Relaxed structures: Ti3Mo3IrCu

In Ti3Mo3IrCu, every Ir atom was replaced by Rh or Ag. Each began in the structure of Ti3Mo3IrCu, and the atoms and the lattice relaxed within its symmetry.

Ti3Mo3IrCu (R3), relaxed in PBEsol (our DFT code):
{"group": "R3", "cell": {"a": 6.925, "c": 8.536}, "sites": [["Cu", "3a", 0, 0, 0.5041], ["Ir", "3a", 0, 0, 0.9923], ["Mo", "9b", 0.0902, 0.4177, 0.9175], ["Ti", "9b", 0.0813, 0.6683, 0.417]]}

Ti3Mo3IrCu (R3), relaxed in N12 (VASP):
{"group": "R3", "cell": {"a": 6.927, "c": 8.585}, "sites": [["Cu", "3a", 0, 0, 0.505], ["Ir", "3a", 0, 0, 0.9917], ["Mo", "9b", 0.0908, 0.4172, 0.9172], ["Ti", "9b", 0.081, 0.6687, 0.4173]]}

Ti3Mo3IrCu (R3), relaxed in r2SCAN+SOC (our DFT code):
{"group": "R3", "cell": {"a": 6.97, "c": 8.601}, "sites": [["Cu", "3a", 0, 0, 0.5044], ["Ir", "3a", 0, 0, 0.9915], ["Mo", "9b", 0.091, 0.4178, 0.9177], ["Ti", "9b", 0.0811, 0.6686, 0.417]]}

Ti3Mo3IrCu (R3), relaxed in HSE06 (our DFT code):
{"group": "R3", "cell": {"a": 6.943, "c": 8.596}, "sites": [["Cu", "3a", 0, 0, 0.5049], ["Ir", "3a", 0, 0, 0.9896], ["Mo", "9b", 0.0933, 0.4184, 0.9179], ["Ti", "9b", 0.0808, 0.6692, 0.4172]]}

Ti3Mo3IrCu (R3), relaxed in HSE12 (our DFT code):
{"group": "R3", "cell": {"a": 6.934, "c": 8.594}, "sites": [["Cu", "3a", 0, 0, 0.5052], ["Ir", "3a", 0, 0, 0.9886], ["Mo", "9b", 0.094, 0.4189, 0.9181], ["Ti", "9b", 0.0809, 0.6695, 0.4173]]}

Ti3Mo3RhCu (R3), relaxed in PBEsol (our DFT code):
{"group": "R3", "cell": {"a": 6.915, "c": 8.536}, "sites": [["Cu", "3a", 0, 0, 0.5055], ["Mo", "9b", 0.0908, 0.4207, 0.9176], ["Rh", "3a", 0, 0, 0.9901], ["Ti", "9b", 0.08, 0.6668, 0.4172]]}

Ti3Mo3RhCu (R3), relaxed in N12 (VASP):
{"group": "R3", "cell": {"a": 6.916, "c": 8.607}, "sites": [["Cu", "3a", 0, 0, 0.507], ["Mo", "9b", 0.092, 0.4213, 0.9175], ["Rh", "3a", 0, 0, 0.9879], ["Ti", "9b", 0.0788, 0.6669, 0.4176]]}

Ti3Mo3RhCu (R3), relaxed in r2SCAN+SOC (our DFT code):
{"group": "R3", "cell": {"a": 6.96, "c": 8.607}, "sites": [["Cu", "3a", 0, 0, 0.506], ["Mo", "9b", 0.0917, 0.4211, 0.9178], ["Rh", "3a", 0, 0, 0.9889], ["Ti", "9b", 0.0799, 0.6671, 0.4172]]}

Ti3Mo3RhCu (R3), relaxed in HSE06 (our DFT code):
{"group": "R3", "cell": {"a": 6.931, "c": 8.61}, "sites": [["Cu", "3a", 0, 0, 0.5067], ["Mo", "9b", 0.0945, 0.4225, 0.9181], ["Rh", "3a", 0, 0, 0.9866], ["Ti", "9b", 0.0796, 0.6675, 0.4175]]}

Ti3Mo3RhCu (R3), relaxed in HSE12 (our DFT code):
{"group": "R3", "cell": {"a": 6.92, "c": 8.61}, "sites": [["Cu", "3a", 0, 0, 0.507], ["Mo", "9b", 0.0953, 0.423, 0.9183], ["Rh", "3a", 0, 0, 0.9857], ["Ti", "9b", 0.0797, 0.6678, 0.4175]]}

Ti3Mo3AgCu (R3), relaxed in PBEsol (our DFT code):
{"group": "R3", "cell": {"a": 6.966, "c": 8.651}, "sites": [["Ag", "3a", 0, 0, 0.9881], ["Cu", "3a", 0, 0, 0.5098], ["Mo", "9b", 0.0031, 0.2394, 0.2519], ["Ti", "9b", 0.0759, 0.6692, 0.4155]]}

Ti3Mo3AgCu (R3), relaxed in N12 (VASP):
{"group": "R3", "cell": {"a": 6.972, "c": 8.734}, "sites": [["Ag", "3a", 0, 0, 0.986], ["Cu", "3a", 0, 0, 0.5121], ["Mo", "9b", 0.0031, 0.2384, 0.2514], ["Ti", "9b", 0.0744, 0.67, 0.4159]]}

Ti3Mo3AgCu (R3), relaxed in HSE06 (our DFT code):
{"group": "R3", "cell": {"a": 6.986, "c": 8.775}, "sites": [["Ag", "3a", 0, 0, 0.9862], ["Cu", "3a", 0, 0, 0.5116], ["Mo", "9b", 0.0019, 0.2354, 0.2518], ["Ti", "9b", 0.0746, 0.6696, 0.4156]]}

Ti3Mo3AgCu (R3), relaxed in HSE12 (our DFT code):
{"group": "R3", "cell": {"a": 6.975, "c": 8.781}, "sites": [["Ag", "3a", 0, 0, 0.986], ["Cu", "3a", 0, 0, 0.5118], ["Mo", "9b", 0.0017, 0.2349, 0.2518], ["Ti", "9b", 0.0745, 0.6696, 0.4156]]}
